Relaxed structures: CuAgAl2S3Te

The Al and Ag atoms of CuAgAl2S3Te were arranged in different patterns on the sites that they share. All patterns used one cell of 16 atoms with 6 of these sites, and the atoms and the lattice relaxed.

CuAgAl2S3Te (P1), P1 order with 67% unlike pairs, relaxed in HSE06 (VASP):
16
Lattice="-6.0678 -2.8707 0.0981 -3.5265 2.8029 -5.1004 2.461 -5.6292 -5.1881" pbc="T T T"
S -2.384 -4.237 -7.808
Al -4.189 -5.441 -7.13
S -5.84 -4.012 -6.47
Ag -1.542 -2.857 -5.85
Ag -7.57 -0.076 -5.757
Te -3.662 -6.897 -5.057
Te -3.622 -1.246 -5.062
Cu 0.475 -5.615 -4.454
Cu -5.553 -2.834 -4.361
S -1.218 -4.133 -3.623
S -7.246 -1.353 -3.53
Al -2.947 0.219 -3.052
Al -2.988 -5.432 -3.047
S -4.885 -4.259 -2.615
Al -0.622 -2.593 -2.034
S -2.273 -1.164 -1.375

CuAgAl2S3Te (P1), P1 order with 67% unlike pairs, relaxed in PBEsol (VASP):
16
Lattice="-6.0778 -2.8357 0.04 -3.5765 2.7609 -5.0338 2.4071 -5.5391 -5.0561" pbc="T T T"
S -2.48 -4.118 -7.689
Al -4.27 -5.354 -7.015
S -5.942 -3.948 -6.326
Ag -1.574 -2.837 -5.767
Ag -7.605 -0.105 -5.736
Te -3.713 -6.848 -4.978
Te -3.666 -1.28 -4.987
Cu 0.405 -5.52 -4.365
Cu -5.626 -2.788 -4.333
S -1.234 -4.081 -3.604
S -7.265 -1.348 -3.573
Al -3.032 -5.341 -2.998
Al -2.985 0.227 -3.007
S -4.934 -4.147 -2.624
Al -0.646 -2.547 -1.99
S -2.318 -1.141 -1.301

CuAgAl2S3Te (P1), P1 order with 67% unlike pairs, relaxed in r2SCAN (VASP):
16
Lattice="-6.0763 -2.8649 0.0732 -3.5437 2.7793 -5.0827 2.4291 -5.5865 -5.1422" pbc="T T T"
S -2.441 -4.191 -7.788
Al -4.232 -5.406 -7.092
S -5.889 -3.985 -6.421
Ag -1.548 -2.871 -5.828
Ag -7.572 -0.121 -5.762
Te -3.69 -6.879 -5.032
Te -3.639 -1.263 -5.039
Cu 0.431 -5.565 -4.434
Cu -5.593 -2.814 -4.368
S -1.233 -4.116 -3.605
S -7.257 -1.365 -3.539
Al -3.017 -5.396 -3.031
Al -2.966 0.219 -3.038
S -4.921 -4.219 -2.639
Al -0.636 -2.57 -2.017
S -2.294 -1.149 -1.345

CuAgAl2S3Te (Cm), relaxed in PBEsol (VASP):
{"group": "Cm", "cell": {"a": 7.564, "b": 7.877, "c": 6.774, "beta": 122.92}, "sites": [["Ag", "2a", 0.4356, 0, 0.716], ["Al", "4b", 0.4106, 0.2624, 0.2648], ["Cu", "2a", 0.3595, 0.5, 0.7284], ["S", "2a", 0.3152, 0.5, 0.0381], ["S", "4b", 0.2714, 0.2667, 0.4935], ["Te", "2a", 0.2655, 0, 0.9863]]}

CuAgAl2S3Te (Cm), relaxed in r2SCAN (VASP):
{"group": "Cm", "cell": {"a": 7.58, "b": 7.893, "c": 6.843, "beta": 122.41}, "sites": [["Ag", "2a", 0.3407, 0.5, 0.2827], ["Al", "4b", 0.3689, 0.2374, 0.7356], ["Cu", "2a", 0.418, 0, 0.2698], ["S", "2a", 0.4607, 0, 0.9561], ["S", "4b", 0.0115, 0.2673, 0.5125], ["Te", "2a", 0.0115, 0, 0.0096]]}

CuAgAl2S3Te (P1), P1 order with 50% unlike pairs, relaxed in HSE06 (VASP):
16
Lattice="-6.2852 -2.6689 -0.0062 -3.8754 2.9045 -4.8814 2.5175 -5.9091 -5.0672" pbc="T T T"
Al -6.739 -2.548 -7.849
S -2.7 -4.226 -7.528
Al -4.528 -5.412 -7.025
S -6.166 -4.07 -6.229
Ag -2.054 -2.697 -5.484
Te -3.86 -7.024 -5.027
Te -4.075 -0.99 -4.971
Cu 0.403 -5.884 -4.406
Cu -5.118 -3.184 -4.368
S -1.198 -4.377 -3.837
S -7.872 -0.881 -3.609
Al -3.443 0.372 -2.967
S -4.638 -4.122 -2.36
Ag -0.827 -2.392 -2.357
S -2.698 -1.027 -1.309
Al -4.264 -2.57 -0.733

CuAgAl2S3Te (P1), P1 order with 50% unlike pairs, relaxed in PBEsol (VASP):
16
Lattice="-6.1618 -2.6523 0.0023 -3.7997 2.9027 -4.8068 2.4831 -5.8921 -4.9936" pbc="T T T"
Cu -3.384 -3.03 -9.151
Al -6.614 -2.554 -7.712
S -2.622 -4.127 -7.35
Al -4.434 -5.367 -6.892
S -6.091 -4.065 -6.055
Ag -2.081 -2.661 -5.266
Te -3.781 -7.028 -4.931
Te -4.083 -0.927 -4.939
Cu -4.937 -3.176 -4.328
S -1.131 -4.403 -3.805
S -7.662 -0.894 -3.551
Al -3.372 0.409 -2.918
Ag -0.806 -2.357 -2.473
S -4.581 -4.102 -2.347
S -2.565 -1.027 -1.313
Al -4.143 -2.557 -0.721

CuAgAl2S3Te (P1), P1 order with 50% unlike pairs, relaxed in r2SCAN (VASP):
16
Lattice="-6.247 -2.661 -0.0025 -3.854 2.9074 -4.8316 2.517 -5.9197 -5.0289" pbc="T T T"
Cu -3.432 -3.03 -9.201
Al -6.695 -2.575 -7.764
S -2.669 -4.212 -7.426
Al -4.493 -5.412 -6.94
S -6.136 -4.084 -6.127
Ag -2.094 -2.683 -5.321
Te -3.827 -7.059 -4.973
Te -4.103 -0.94 -4.967
Cu -5.053 -3.164 -4.338
S -1.158 -4.432 -3.809
S -7.809 -0.885 -3.561
Al -3.425 0.387 -2.937
Ag -0.809 -2.321 -2.496
S -4.591 -4.109 -2.361
S -2.654 -1.03 -1.307
Al -4.217 -2.572 -0.723

CuAgAl2S3Te (Pm), relaxed in PBEsol (VASP):
{"group": "Pm", "cell": {"a": 6.727, "b": 7.726, "c": 7.114, "beta": 109.24}, "sites": [["Ag", "2c", 0.2536, 0.2035, 0.9713], ["Al", "1a", 0.8051, 0, 0.0797], ["Al", "1b", 0.2541, 0.5, 0.4827], ["Al", "2c", 0.7785, 0.2661, 0.4998], ["Cu", "1a", 0.2361, 0, 0.513], ["Cu", "1b", 0.7716, 0.5, 0.1329], ["S", "1a", 0.1445, 0, 0.1808], ["S", "1b", 0.633, 0.5, 0.6143], ["S", "2c", 0.1367, 0.2598, 0.612], ["S", "2c", 0.6452, 0.2371, 0.1646], ["Te", "1a", 0.6455, 0, 0.6695], ["Te", "1b", 0.1304, 0.5, 0.1086]]}

CuAgAl2S3Te (Pm), relaxed in r2SCAN (VASP):
{"group": "Pm", "cell": {"a": 6.748, "b": 7.785, "c": 7.162, "beta": 108.57}, "sites": [["Ag", "2c", 0.2542, 0.2023, 0.9682], ["Al", "1a", 0.8073, 0, 0.0845], ["Al", "1b", 0.2517, 0.5, 0.4795], ["Al", "2c", 0.7775, 0.2651, 0.5013], ["Cu", "1a", 0.2383, 0, 0.5154], ["Cu", "1b", 0.7695, 0.5, 0.1282], ["S", "1a", 0.1431, 0, 0.1825], ["S", "1b", 0.6282, 0.5, 0.6066], ["S", "2c", 0.1321, 0.2635, 0.6075], ["S", "2c", 0.6507, 0.2351, 0.1711], ["Te", "1a", 0.6491, 0, 0.6744], ["Te", "1b", 0.132, 0.5, 0.1099]]}
